Crystal record: TiRu2Ni (P4/mmm)

This crystal was derived from TaRu2Ni (P4/mmm) by replacing Ta by Ti.

Method
We optimised the atoms and lattice with plane-wave r2SCAN in our DFT code, keeping the symmetry. For comparison we relaxed it with PBEsol (our DFT code).

Computing times, on virtual CPUs of a shared AMD EPYC server
Method | k-points | One run
r2SCAN (our DFT code) | 11×11×11 | 34 s on 1 CPU
PBEsol (our DFT code) | 11×11×11 | 20 s on 1 CPU
r2SCAN-L (VASP) | 11×11×11 | not given
SCAN (VASP) | 11×11×11 | not given
HSE06 (our DFT code) | 9×9×9 | 41 s on 4 CPUs
RPA@r2SCAN (VASP) | n/a | not given
One run is the wall time to compute the 4-atom cell from scratch, at fixed geometry with those k-points, plus any analysis of its bands, orbitals and charges, which differs between methods. The RPA's time for a cell covers about twenty starts of its program, on the primitive cell and several k-meshes, which count as one run.

The properties listed below are for a state with no moment on Ni. The plasma energy is the unscreened one, from the bands' slopes on the Fermi surface, which was sampled on a fine grid of its own, and not on the k-mesh. It is not the plasmon's energy, which is shifted by transitions between bands. Among metals that have been measured, Drude fits to optical data mostly come within 10% of such values for simple and noble metals. They are up to about 40% lower for transition metals and their compounds, and lower still for strongly correlated ones. The mean over directions is a root mean square. The resistivity is only the part that phonons cause in a perfect, ordered crystal, by the Boltzmann equation with harmonic phonons and no thermal expansion. In tests, half of 74 compounds measured 1.1 to 2 times r2SCAN's value, or 1.2 to 2.1 times PBEsol's, in part from their defects. A quarter measured more, carbides often several times as much, and a few about a third less than was computed. The mean over directions is the inverse of the mean conductivity, and is near a polycrystal's value.

Structure
The crystal is tetragonal (P4/mmm). Its primitive cell in extended XYZ format, in Å:
4
Lattice="3.7751 0 0 0 3.7751 0 0 0 3.6824" pbc="T T T"
Ni 1.888 1.888 0
Ru 0 1.888 1.841
Ru 1.888 0 1.841
Ti 0 0 0

Stability
At 0 K, r2SCAN finds no imaginary vibration in a supercell of 256 atoms. The RPA's numerical error is about 5 meV per atom in a crystal with a clear gap and 15 in one without, or at times three times that, so it doesn't resolve smaller differences. Its formation energies count from magnetic elements whose own energies can be 0.1 to 0.2 eV per atom off. In RPA@r2SCAN (VASP), at the r2SCAN geometry, this crystal's formation energy from the elements is −0.267 eV/atom.

Properties
Property | r2SCAN | PBEsol
Formation energy (eV/atom) | −0.315 | −0.302
Volume per atom (Å³) | 13.12 | 12.93
Resistivity from phonons at 300 K (mean over directions), in μΩ cm | 19.9 | 18.3
Drude plasma energy (mean over directions), in eV | 6.39 | 6.35

It has no band gap in r2SCAN. It has none in HSE06 either.